Sc3Zn7Ga2 (C2/m)

The starting structure is a calculated one from the Alexandria database (agm003352261).

We optimised the atoms and lattice with plane-wave r2SCAN in our DFT code, keeping the symmetry. We then ran the hybrid HSE06 (our DFT code) on the result. For comparison we relaxed it with PBEsol (our DFT code) and the machine-learned potential MACE-MPA-0.

Computing times, on virtual CPUs of a shared AMD EPYC server
Method | k-points | One run
r2SCAN (our DFT code) | 7×7×4 | 93 s on 1 CPU
r2SCAN (VASP) | 7×7×4 | not given
PBEsol (our DFT code) | 7×7×4 | 66 s on 1 CPU
HSE06 (our DFT code) | 7×7×4 | 66 s on 8 CPUs
HSEsol (our DFT code) | 7×7×4 | 64 s on 8 CPUs
MACE-MPA-0 | n/a | under 1 s on 1 CPU
One run is the wall time to compute the 12-atom cell from scratch, at fixed geometry with those k-points, plus any analysis of its bands, orbitals and charges, which differs between methods.

The relaxed crystal lies within 0.1 Å of the higher symmetry R-3m. In a test of crystals so near a higher symmetry, about one in twenty had stopped over 1 meV per atom short of its minimum. HSE06 tends to make a metal's bands too wide and its moments too large, so a GGA is often nearer to measurement. The density of states is a broadened average over interpolated bands, and can be 20% or more from the value at the Fermi level itself.

The crystal is monoclinic, C2/m (No. 12), with a = 9.059 Å, b = 5.232 Å, c = 8.828 Å, β = 109.9°. Its sites are Sc 2a (0, 0, 0), 4i (0.142, 0, 0.427); Zn 2d (0, 1/2, 1/2), 8j (0.334, 0.256, 0.255), 4i (0.589, 0, 0.255); Ga 4i (0.335, 0, 0.005).

At 0 K, PBEsol finds no imaginary vibration at the zone centre, though MACE-MPA-0 finds it unstable, with imaginary vibration in a supercell of 48 atoms (down to 26i cm⁻¹).

Property | Method and value
Formation energy (eV/atom) | r2SCAN gives −0.337, PBEsol gives −0.321, MACE-MPA-0 gives −0.290
Volume per atom (Å³) | r2SCAN gives 16.40, PBEsol gives 16.10, MACE-MPA-0 gives 16.65
Bulk modulus (GPa) | PBEsol gives 91, MACE-MPA-0 gives 79
Density of states within 0.4 eV of E_F (states/eV per atom) | r2SCAN gives 0.57, HSE06 gives 0.48, PBEsol gives 0.62
Shear modulus (GPa) | PBEsol gives 50, MACE-MPA-0 gives 39
Debye temperature from elasticity (K) | PBEsol gives 370, MACE-MPA-0 gives 330
Highest phonon at Γ (cm⁻¹) | PBEsol gives 268, MACE-MPA-0 gives 220

It has no band gap in r2SCAN, and the states at the Fermi level are mainly Sc d. It has none in HSE06 or HSEsol either.